Relaxed structures: LiBiHf2O6

In LiBiHf2O6, every Hf atom was replaced by Ti, Zr, Nb or Pb. Each began in the structure of LiBiHf2O6, and the atoms and the lattice relaxed within its symmetry.

LiBiPb2O6 (P4/mmm), held on the lattice of LiBiHf2O6, relaxed in PBE:
{"group": "P4/mmm", "cell": {"a": 4.093, "c": 8.276}, "sites": [["Bi", "1a", 0, 0, 0], ["Li", "1b", 0, 0, 0.5], ["O", "1c", 0.5, 0.5, 0], ["O", "1d", 0.5, 0.5, 0.5], ["O", "4i", 0, 0.5, 0.2053], ["Pb", "2h", 0.5, 0.5, 0.2535]]}
